Relaxed structures: UPtAl

One point defect at a time was put into UPtAl: Pt vacancy (next to 3 Al and 6 U); U-on-Pt antisite (next to 3 Al and 6 U); Pt vacancy (next to 6 Al and 3 U). The perfect cell has 27 atoms. In each cell the atoms and the lattice relaxed.

A neutral Pt vacancy (next to 3 Al and 6 U) in UPtAl (P-62m), 27-atom cell, spin-polarized, relaxed in PBEsol:
{"group": "R3", "cell": {"a": 11.479, "c": 12.774}, "sites": [["Al", "9b", 0.0687, 0.4878, 0.9962], ["Al", "9b", 0.0748, 0.4918, 0.6704], ["Al", "9b", 0.0754, 0.4962, 0.3338], ["Pt", "3a", 0, 0, 0.691], ["Pt", "3a", 0, 0, 0.9748], ["Pt", "9b", 0.0002, 0.3322, 0.8334], ["Pt", "9b", 0.0072, 0.6684, 0.9998], ["U", "9b", 0.1448, 0.1052, 0.177], ["U", "9b", 0.1469, 0.1049, 0.4891], ["U", "9b", 0.1749, 0.7113, 0.5006]]}

A neutral U-on-Pt antisite (next to 3 Al and 6 U) in UPtAl (P-62m), 27-atom cell, spin-polarized, relaxed in PBEsol:
{"group": "R3", "cell": {"a": 12.021, "c": 12.044}, "sites": [["Al", "9b", 0.0618, 0.4838, 0.6599], ["Al", "9b", 0.079, 0.2541, 0.6742], ["Al", "9b", 0.0802, 0.2502, 0.3321], ["Pt", "3a", 0, 0, 0.3387], ["Pt", "3a", 0, 0, 0.6699], ["Pt", "9b", 0.01, 0.675, 0.3372], ["Pt", "9b", 0.0114, 0.3391, 0.1667], ["U", "3a", 0, 0, 0.9806], ["U", "9b", 0.1728, 0.1268, 0.1475], ["U", "9b", 0.1866, 0.1335, 0.8487], ["U", "9b", 0.1893, 0.7128, 0.1706]]}

A neutral Pt vacancy (next to 6 Al and 3 U) in UPtAl (P-62m), 27-atom cell, spin-polarized, relaxed in PBEsol:
{"group": "R3m", "cell": {"a": 11.82, "c": 12.438}, "sites": [["Al", "9b", 0.0774, 0.1548, 0.9972], ["Al", "9b", 0.0788, 0.1576, 0.6663], ["Al", "9b", 0.0798, 0.1596, 0.3361], ["Pt", "3a", 0, 0, 0.1699], ["Pt", "3a", 0, 0, 0.4985], ["Pt", "18c", 0.0016, 0.3337, 0.0001], ["U", "9b", 0.19, 0.3801, 0.1678], ["U", "9b", 0.1908, 0.3815, 0.8327], ["U", "9b", 0.1986, 0.3972, 0.4992]]}
